Relaxed structures: TiNb2MoN4

In TiNb2MoN4, every Ti atom was replaced by Zr or Hf. Each began in the structure of TiNb2MoN4, and the atoms and the lattice relaxed within its symmetry.

ZrNb2MoN4 (P2/m), held on the lattice of TiNb2MoN4, relaxed in PBEsol (VASP):
{"group": "P2/m", "cell": {"a": 4.962, "b": 2.883, "c": 5.671, "beta": 90.06}, "sites": [["Mo", "1h", 0.5, 0.5, 0.5], ["N", "2m", 0.3412, 0, 0.2557], ["N", "2n", 0.1735, 0.5, 0.7426], ["Nb", "1c", 0, 0, 0.5], ["Nb", "1e", 0.5, 0.5, 0], ["Zr", "1a", 0, 0, 0]]}
